Computed properties of Ba8As4OH2 (I4/mmm)

Ba8As4OH2 was modelled from Ba8Sb4OH2 (I4/mmm) by replacing Sb by As.

How was it computed?
Structure relaxed by PBEsol in our DFT code. Also run on that structure: the hybrid HSE03 (our DFT code). Relaxed separately: the machine-learned potential MACE-MPA-0.

Computing times, on virtual CPUs of a shared Intel Xeon (Granite Rapids) server
Method | k-points | One run
PBEsol (our DFT code) | 5×5×5 | 62 s on 1 CPU
r2SCAN (our DFT code) | 5×5×5 | 2 min on 1 CPU
HSE03 (our DFT code) | 3×3×3 | 2.8 min on 6 CPUs
MACE-MPA-0 | n/a | under 1 s on 1 CPU
One run is the wall time to compute the 15-atom cell from scratch, at fixed geometry with those k-points, plus any analysis of its bands, orbitals and charges, which differs between methods.

Where are the atoms?
The crystal is tetragonal (I4/mmm). Its primitive cell in extended XYZ format, in Å:
15
Lattice="0 -5.011 0 -5.011 0 0 2.5055 -2.5055 -17.7516" pbc="T T T"
H 0 -5.011 -9.633
H -2.505 -2.505 -8.119
O 0 0 0
As 0 -5.011 -15.412
As -2.505 -2.505 -2.34
As 0 -5.011 -6.399
As -2.505 -2.505 -11.352
Ba 0 -2.505 0
Ba -2.505 0 0
Ba 0 -5.011 -3.066
Ba -2.505 -2.505 -14.685
Ba 0 -2.505 -8.876
Ba -2.505 -5.011 -8.876
Ba 0 -5.011 -12.176
Ba -2.505 -2.505 -5.576

What does the calculation predict?
Band gap (eV): PBEsol gives 0.56, HSE03 gives 1.04
Formation energy (eV/atom): PBEsol gives −1.202, MACE-MPA-0 gives −1.164
Volume per atom (Å³): PBEsol gives 29.72, MACE-MPA-0 gives 31.86
Bulk modulus (GPa): PBEsol gives 40, MACE-MPA-0 gives 34
Harmonic-mean electron mass (m_e): PBEsol gives 0.209

In PBEsol the gap is direct; the valence edge is mainly As p; the conduction edge is mainly Ba d. In VASP, PBEsol gives a volume per atom of 30.41 Å³. Local-orbital revPBE+D3(BJ) in the program CP2K disagrees on the harmonic-mean electron mass, giving 0.330 m_e.

What is known of its stability?
At 0 K, PBEsol finds it unstable, with imaginary vibration at the zone centre (down to 149i cm⁻¹).